Relaxed structures: SnS

In SnS, every Sn atom was replaced by Ge or Pb. Each began in the structure of SnS, and the atoms and the lattice relaxed within its symmetry.

SnS (Pnma), relaxed in rev-vdW-DF2 (Quantum ESPRESSO):
{"group": "Pnma", "cell": {"a": 11.395, "b": 4.041, "c": 4.313}, "sites": [["S", "4c", 0.1482, 0.75, 0.5263], ["Sn", "4c", 0.1212, 0.25, 0.1155]]}

PbS (Immm), held on the lattice of SnS, relaxed in rev-vdW-DF2 (Quantum ESPRESSO):
{"group": "Immm", "cell": {"a": 4.041, "b": 4.313, "c": 5.697}, "sites": [["Pb", "2d", 0, 0.5, 0], ["S", "2b", 0, 0.5, 0.5]]}
